Crystal record: Sc2NiAlO6 (R3)

This crystal was modelled from Sc2VAlO6 (R3) by replacing V by Ni.

The geometry is from r2SCAN (VASP, 520 eV cutoff) under symmetry constraints. Single-point runs followed with LDA+U (GPAW; U = 6.2 eV on Ni 3d, U = 3.25 eV on V 3d). Values from the machine-learned potential SevenNet-l3i5 follow a separate relaxation.

Computing times, on virtual CPUs of a shared Intel Xeon server
Method | k-points | One run
r2SCAN (VASP) | 8×8×8 | not given
r2SCAN (GPAW) | 8×8×8 | 12 min on 8 CPUs
LDA+U (GPAW) | 8×8×8 | 6.1 min on 8 CPUs
mBEEF (VASP) | 8×8×8 | not given
HSE06 (VASP) | 4×4×4 | not given
SevenNet-l3i5 | n/a | 1.6 s on 1 CPU
One run is the wall time to compute the 10-atom cell from scratch, at fixed geometry with those k-points, plus any analysis of its bands, orbitals and charges, which differs between methods.

r2SCAN tends to overstate a metal's moments. The spins were started parallel, and another order may lie lower.

Property | Method and value
Band gap (eV) | r2SCAN gives 0.00, LDA+U gives 1.41
Formation energy (eV/atom) | r2SCAN gives −2.955
Spin moment per atom (μB) | r2SCAN gives 0.10, LDA+U gives 0.30
Volume per atom (Å³) | r2SCAN gives 10.03, SevenNet-l3i5 gives 10.51
Bulk modulus (GPa) | SevenNet-l3i5 gives 144

It has no band gap in r2SCAN, and the states at the Fermi level are mainly Ni d and O p. PBEsol+DMFT in the program w2dynamics has no result, as its self-consistent loop didn't settle.

At 0 K, SevenNet-l3i5 finds no imaginary vibration in a supercell of 80 atoms.

The crystal is trigonal (R3). Its primitive cell in POSCAR format:
Sc2NiAlO6
1.0
2.5545 1.4749 4.4383
-2.5545 1.4749 4.4383
0 -2.9497 4.4383
O Al Sc Ni
6 1 2 1
Direct
0.0633 0.4315 0.6652
0.4315 0.6652 0.0633
0.6652 0.0633 0.4315
0.9226 0.5728 0.1555
0.5728 0.1555 0.9226
0.1555 0.9226 0.5728
0.7878 0.7878 0.7878
0.0021 0.0021 0.0021
0.5033 0.5033 0.5033
0.2914 0.2914 0.2914